FePd3B4 (Pm)

This crystal was modelled from FeNi3B4 (Pm; itself made from NiB by substitution) by replacing Ni by Pd.

PBEsol: plane-wave DFT, gave the structure
PET-OMat-S: machine-learned potential, relaxed for itself

Computing times, on virtual CPUs of a shared Intel Xeon (Granite Rapids) server
Method | k-points | One run
PBEsol | 11×13×8 | 97 s on 8 CPUs
PET-OMat-S | n/a | under 1 s on 1 CPU
One run is the wall time to compute the 8-atom cell from scratch, at fixed geometry with those k-points, plus any analysis of its bands, orbitals and charges, which differs between methods.

The density of states is a broadened average over interpolated bands, and can be 20% or more from the value at the Fermi level itself. Bulk FePd3B4 was computed with parallel spins. At its relaxed geometry under PBEsol, the lower of two antiparallel starts ends within 15 meV per magnetic atom, so the true order is left open.

The crystal is monoclinic (Pm). Its primitive cell in JSON:
{"lattice_angstrom": [[0.0, -1.2355, 4.0052], [3.0761, 0.0, 0.0], [0.0, 6.1673, 0.1383]], "species": ["B", "B", "B", "B", "Fe", "Pd", "Pd", "Pd"], "fractional": [[0.694, 0.5, 0.8051], [0.8298, 0.0, 0.7301], [0.118, 0.5, 0.263], [0.3325, 0.0, 0.2121], [0.8126, 0.0, 0.0696], [0.2602, 0.5, 0.9366], [0.257, 0.0, 0.5709], [0.696, 0.5, 0.4127]]}

Formation energy (eV/atom): PBEsol gives −0.143, PET-OMat-S gives −0.051
Spin moment per atom (μB): PBEsol gives 0.12
Volume per atom (Å³): PBEsol gives 9.56, PET-OMat-S gives 9.99
Bulk modulus (GPa): PET-OMat-S gives 195
Density of states at E_F (states/eV per atom): PBEsol gives 0.40

It has no band gap in PBEsol, and the states at the Fermi level are mainly Fe d and Pd d.

At 0 K, PET-OMat-S finds it unstable, with imaginary vibration in a supercell of 32 atoms (down to 28i cm⁻¹).